Relaxed structures: NiCuAl

Biaxial strain was applied to NiCuAl in the (10-10) plane. Positive strain is tensile. The atoms and the rest of the lattice relaxed, so that the only stress is the imposed one.

NiCuAl (P3m1), +1.2% biaxial strain in the (10-10) plane, relaxed in PBEsol (VASP):
{"group": "Cm", "cell": {"a": 4.533, "b": 2.68, "c": 6.031, "beta": 90.74}, "sites": [["Al", "2a", 0.4994, 0.5, 0.9891], ["Cu", "2a", 0.1677, 0.5, 0.3381], ["Ni", "2a", 0.3329, 0, 0.6728]]}

NiCuAl (P3m1), +2.4% biaxial strain in the (10-10) plane, relaxed in PBEsol (VASP):
{"group": "Cm", "cell": {"a": 4.483, "b": 2.711, "c": 6.103, "beta": 91.58}, "sites": [["Al", "2a", 0.4988, 0.5, 0.9885], ["Cu", "2a", 0.169, 0.5, 0.3384], ["Ni", "2a", 0.3321, 0, 0.673]]}

NiCuAl (P3m1), +3.6% biaxial strain in the (10-10) plane, relaxed in PBEsol (VASP):
{"group": "Cm", "cell": {"a": 4.433, "b": 2.743, "c": 6.176, "beta": 92.72}, "sites": [["Al", "2a", 0.4985, 0.5, 0.9878], ["Cu", "2a", 0.1705, 0.5, 0.3388], ["Ni", "2a", 0.331, 0, 0.6734]]}

NiCuAl (P3m1), +3.6% biaxial strain in the (10-10) plane, other dimensions held, relaxed in PBEsol (VASP):
{"group": "Cm", "cell": {"a": 4.586, "b": 2.743, "c": 6.174, "beta": 90.0}, "sites": [["Al", "2a", 0.4975, 0.5, 0.987], ["Cu", "2a", 0.1689, 0.5, 0.3392], ["Ni", "2a", 0.3336, 0, 0.6738]]}
